Relaxed structures: CaZrC4

In CaZrC4, every Ca atom was replaced by Li, Sr, La or Eu. Each began in the structure of CaZrC4, and the atoms and the lattice relaxed within its symmetry.

LaZrC4 (P-1), held on the lattice of CaZrC4, relaxed in PBEsol:
{"group": "P-1", "cell": {"a": 3.512, "b": 3.898, "c": 6.415, "alpha": 84.15, "beta": 74.46, "gamma": 63.87}, "sites": [["C", "2i", 0.3683, 0.9258, 0.3388], ["C", "2i", 0.4149, 0.4054, 0.7629], ["La", "1a", 0, 0, 0], ["Zr", "1g", 0, 0.5, 0.5]]}
